Relaxed structures: Ti2O3

Biaxial strain was applied to Ti2O3 in the (10-10) plane. Positive strain is tensile. The atoms and the rest of the lattice relaxed, so that the only stress is the imposed one.

Ti2O3 (R-3c), -0.5% biaxial strain in the (10-10) plane, relaxed in PBEsol (Quantum ESPRESSO):
{"group": "C2/c", "cell": {"a": 8.778, "b": 5.018, "c": 5.457, "beta": 122.47}, "sites": [["O", "4e", 0, 0.4364, 0.25], ["O", "8f", 0.1557, 0.0944, 0.7501], ["Ti", "8f", 0.0961, 0.2503, 0.0367]]}

Ti2O3 (R-3c), -0.5% biaxial strain in the (10-10) plane, relaxed in LDA (CP2K):
{"group": "C2/c", "cell": {"a": 8.7, "b": 4.972, "c": 5.403, "beta": 122.51}, "sites": [["O", "4e", 0, 0.4377, 0.25], ["O", "8f", 0.155, 0.0952, 0.7499], ["Ti", "8f", 0.0969, 0.2504, 0.039]]}

Ti2O3 (R-3c), +0.5% biaxial strain in the (10-10) plane, relaxed in PBEsol (Quantum ESPRESSO):
{"group": "C2/c", "cell": {"a": 8.692, "b": 5.068, "c": 5.477, "beta": 121.88}, "sites": [["O", "4e", 0, 0.4399, 0.25], ["O", "8f", 0.1561, 0.0937, 0.7499], ["Ti", "8f", 0.0948, 0.2497, 0.0358]]}

Ti2O3 (R-3c), +0.5% biaxial strain in the (10-10) plane, relaxed in LDA (CP2K):
{"group": "C2/c", "cell": {"a": 8.61, "b": 5.022, "c": 5.422, "beta": 121.92}, "sites": [["O", "4e", 0, 0.4411, 0.25], ["O", "8f", 0.1556, 0.0943, 0.75], ["Ti", "8f", 0.0954, 0.2497, 0.038]]}

Ti2O3 (R-3c), +1% biaxial strain in the (10-10) plane, relaxed in PBEsol (Quantum ESPRESSO):
{"group": "C2/c", "cell": {"a": 8.647, "b": 5.094, "c": 5.487, "beta": 121.6}, "sites": [["O", "4e", 0, 0.4416, 0.25], ["O", "8f", 0.1564, 0.0934, 0.7498], ["Ti", "8f", 0.094, 0.2494, 0.0354]]}

Ti2O3 (R-3c), +1% biaxial strain in the (10-10) plane, relaxed in LDA (CP2K):
{"group": "C2/c", "cell": {"a": 8.566, "b": 5.047, "c": 5.432, "beta": 121.62}, "sites": [["O", "4e", 0, 0.4428, 0.25], ["O", "8f", 0.1559, 0.0939, 0.7499], ["Ti", "8f", 0.0947, 0.2494, 0.0376]]}

Ti2O3 (R-3c), +1% biaxial strain in the (10-10) plane, other dimensions held, relaxed in PBEsol (Quantum ESPRESSO):
{"group": "C2/c", "cell": {"a": 8.735, "b": 5.094, "c": 5.507, "beta": 121.92}, "sites": [["O", "4e", 0, 0.4404, 0.25], ["O", "8f", 0.1558, 0.094, 0.75], ["Ti", "8f", 0.0946, 0.2498, 0.0354]]}

Ti2O3 (R-3c), +1% biaxial strain in the (10-10) plane, other dimensions held, relaxed in LDA (CP2K):
{"group": "C2/c", "cell": {"a": 8.656, "b": 5.047, "c": 5.451, "beta": 121.95}, "sites": [["O", "4e", 0, 0.4415, 0.25], ["O", "8f", 0.1553, 0.0945, 0.7501], ["Ti", "8f", 0.0954, 0.2498, 0.0378]]}
